Relaxed structures: Cr4CoNiB4

Biaxial strain was applied to Cr4CoNiB4 in the (100) plane. Positive strain is tensile. Indices refer to the conventional cell of the ordered crystal (Pmmm). The atoms and the rest of the lattice relaxed, so that the only stress is the imposed one.

Cr4CoNiB4 (Pmmm), relaxed in r2SCAN (VASP):
{"group": "Pmmm", "cell": {"a": 3.016, "b": 4.35, "c": 6.587}, "sites": [["B", "2m", 0, 0.3014, 0], ["B", "2p", 0.5, 0.2012, 0.5], ["Co", "1g", 0, 0.5, 0.5], ["Cr", "2q", 0, 0, 0.3029], ["Cr", "2t", 0.5, 0.5, 0.2001], ["Ni", "1b", 0.5, 0, 0]]}

Cr4CoNiB4 (Pmmm), relaxed in PBEsol (VASP):
{"group": "Pmmm", "cell": {"a": 3.011, "b": 4.336, "c": 6.562}, "sites": [["B", "2m", 0, 0.301, 0], ["B", "2p", 0.5, 0.2017, 0.5], ["Co", "1g", 0, 0.5, 0.5], ["Cr", "2q", 0, 0, 0.3032], ["Cr", "2t", 0.5, 0.5, 0.1996], ["Ni", "1b", 0.5, 0, 0]]}

Cr4CoNiB4 (Pmmm), -2% biaxial strain in the (100) plane, relaxed in r2SCAN (VASP):
{"group": "Pmmm", "cell": {"a": 3.075, "b": 4.263, "c": 6.455}, "sites": [["B", "2m", 0, 0.2978, 0], ["B", "2p", 0.5, 0.2047, 0.5], ["Co", "1g", 0, 0.5, 0.5], ["Cr", "2q", 0, 0, 0.3021], ["Cr", "2t", 0.5, 0.5, 0.2007], ["Ni", "1b", 0.5, 0, 0]]}

Cr4CoNiB4 (Pmmm), -2% biaxial strain in the (100) plane, relaxed in PBEsol (VASP):
{"group": "Pmmm", "cell": {"a": 3.07, "b": 4.25, "c": 6.43}, "sites": [["B", "2m", 0, 0.2974, 0], ["B", "2p", 0.5, 0.2051, 0.5], ["Co", "1g", 0, 0.5, 0.5], ["Cr", "2q", 0, 0, 0.3024], ["Cr", "2t", 0.5, 0.5, 0.2003], ["Ni", "1b", 0.5, 0, 0]]}

Cr4CoNiB4 (Pmmm), -1% biaxial strain in the (100) plane, relaxed in r2SCAN (VASP):
{"group": "Pmmm", "cell": {"a": 3.045, "b": 4.306, "c": 6.521}, "sites": [["B", "2m", 0, 0.2997, 0], ["B", "2p", 0.5, 0.2029, 0.5], ["Co", "1g", 0, 0.5, 0.5], ["Cr", "2q", 0, 0, 0.3025], ["Cr", "2t", 0.5, 0.5, 0.2004], ["Ni", "1b", 0.5, 0, 0]]}

Cr4CoNiB4 (Pmmm), -1% biaxial strain in the (100) plane, relaxed in PBEsol (VASP):
{"group": "Pmmm", "cell": {"a": 3.04, "b": 4.293, "c": 6.496}, "sites": [["B", "2m", 0, 0.2993, 0], ["B", "2p", 0.5, 0.2034, 0.5], ["Co", "1g", 0, 0.5, 0.5], ["Cr", "2q", 0, 0, 0.3028], ["Cr", "2t", 0.5, 0.5, 0.2], ["Ni", "1b", 0.5, 0, 0]]}

Cr4CoNiB4 (Pmmm), +1% biaxial strain in the (100) plane, relaxed in r2SCAN (VASP):
{"group": "Pmmm", "cell": {"a": 2.989, "b": 4.393, "c": 6.653}, "sites": [["B", "2m", 0, 0.3031, 0], ["B", "2p", 0.5, 0.1996, 0.5], ["Co", "1g", 0, 0.5, 0.5], ["Cr", "2q", 0, 0, 0.3034], ["Cr", "2t", 0.5, 0.5, 0.1997], ["Ni", "1b", 0.5, 0, 0]]}

Cr4CoNiB4 (Pmmm), +1% biaxial strain in the (100) plane, relaxed in PBEsol (VASP):
{"group": "Pmmm", "cell": {"a": 2.983, "b": 4.38, "c": 6.627}, "sites": [["B", "2m", 0, 0.3026, 0], ["B", "2p", 0.5, 0.2001, 0.5], ["Co", "1g", 0, 0.5, 0.5], ["Cr", "2q", 0, 0, 0.3036], ["Cr", "2t", 0.5, 0.5, 0.1993], ["Ni", "1b", 0.5, 0, 0]]}

Cr4CoNiB4 (Pmmm), +2% biaxial strain in the (100) plane, relaxed in r2SCAN (VASP):
{"group": "Pmmm", "cell": {"a": 2.964, "b": 4.437, "c": 6.719}, "sites": [["B", "2m", 0, 0.3046, 0], ["B", "2p", 0.5, 0.1981, 0.5], ["Co", "1g", 0, 0.5, 0.5], ["Cr", "2q", 0, 0, 0.3039], ["Cr", "2t", 0.5, 0.5, 0.1994], ["Ni", "1b", 0.5, 0, 0]]}

Cr4CoNiB4 (Pmmm), +2% biaxial strain in the (100) plane, relaxed in PBEsol (VASP):
{"group": "Pmmm", "cell": {"a": 2.957, "b": 4.423, "c": 6.693}, "sites": [["B", "2m", 0, 0.3041, 0], ["B", "2p", 0.5, 0.1986, 0.5], ["Co", "1g", 0, 0.5, 0.5], ["Cr", "2q", 0, 0, 0.3041], ["Cr", "2t", 0.5, 0.5, 0.199], ["Ni", "1b", 0.5, 0, 0]]}

Cr4CoNiB4 (Pmmm), +2% biaxial strain in the (100) plane, other dimensions held, relaxed in r2SCAN (VASP):
{"group": "Pmmm", "cell": {"a": 3.016, "b": 4.437, "c": 6.719}, "sites": [["B", "2m", 0, 0.3036, 0], ["B", "2p", 0.5, 0.1993, 0.5], ["Co", "1g", 0, 0.5, 0.5], ["Cr", "2q", 0, 0, 0.3043], ["Cr", "2t", 0.5, 0.5, 0.1991], ["Ni", "1b", 0.5, 0, 0]]}

Cr4CoNiB4 (Pmmm), +2% biaxial strain in the (100) plane, other dimensions held, relaxed in PBEsol (VASP):
{"group": "Pmmm", "cell": {"a": 3.011, "b": 4.423, "c": 6.693}, "sites": [["B", "2m", 0, 0.303, 0], ["B", "2p", 0.5, 0.1999, 0.5], ["Co", "1g", 0, 0.5, 0.5], ["Cr", "2q", 0, 0, 0.3045], ["Cr", "2t", 0.5, 0.5, 0.1987], ["Ni", "1b", 0.5, 0, 0]]}
